Computed properties of BiSc2SbSe2Te4 (Pm)

BiSc2SbSe2Te4 was built from BiSb3Se2Te4 (Pm; itself made from Sb2Te3 by substitution) by replacing 66.7% of the Sb by Sc in an ordered pattern.

We optimised the atoms and lattice with plane-wave PBE in VASP, keeping the symmetry. We then ran the hybrid HSE06 (VASP) on the result. For comparison we relaxed it with the machine-learned potential SevenNet-0.

Computing times, on virtual CPUs of a shared server
Method | k-points | One run
PBE (VASP) | 6×4×3 | not given
TASK (GPAW) | 6×4×3 | 17 min on 6 CPUs
HSE06 (VASP) | 3×2×2 | not given
SevenNet-0 | n/a | under 1 s on 1 CPU
One run is the wall time to compute the 10-atom cell from scratch, at fixed geometry with those k-points, plus any analysis of its bands, orbitals and charges, which differs between methods.

The HSE06 k-mesh misses a band edge, which was reached by a step of 0.22 eV along the PBE bands. Spin-orbit coupling is left out of the properties listed below, though the crystal holds Bi and Te.

The crystal is monoclinic (Pm). Its primitive cell in JSON:
{"lattice_angstrom": [[0.0, -4.1782, 0.0001], [-7.2826, 0.0, -0.0427], [2.3785, -0.0002, -10.6703]], "species": ["Se", "Se", "Sb", "Sc", "Sc", "Te", "Te", "Te", "Te", "Bi"], "fractional": [[0.5, 0.7553, 0.682], [0.5, 0.2373, 0.3229], [0.0, 0.6074, 0.8027], [0.5, 0.8931, 0.1766], [0.5, 0.1071, 0.8228], [0.0, 0.2131, 0.6671], [0.0, 0.7968, 0.3349], [0.0, 0.996, 0.9975], [0.5, 0.5011, 0.9955], [0.0, 0.3928, 0.198]]}

At 0 K, SevenNet-0 finds no imaginary vibration in a supercell of 80 atoms. Its PBE energy of mixing from BiSb3Se2Te4 and BiSc3Se2Te4 in the P1 structure is +18 meV/atom.

Band gap (eV): PBE gives 0.41, HSE06 gives 0.90
Formation energy (eV/atom): PBE gives −0.744, SevenNet-0 gives −0.762
Volume per atom (Å³): PBE gives 32.51, SevenNet-0 gives 33.56
Bulk modulus (GPa): SevenNet-0 gives 14

In PBE the gap is indirect; the valence edge is mainly Te p.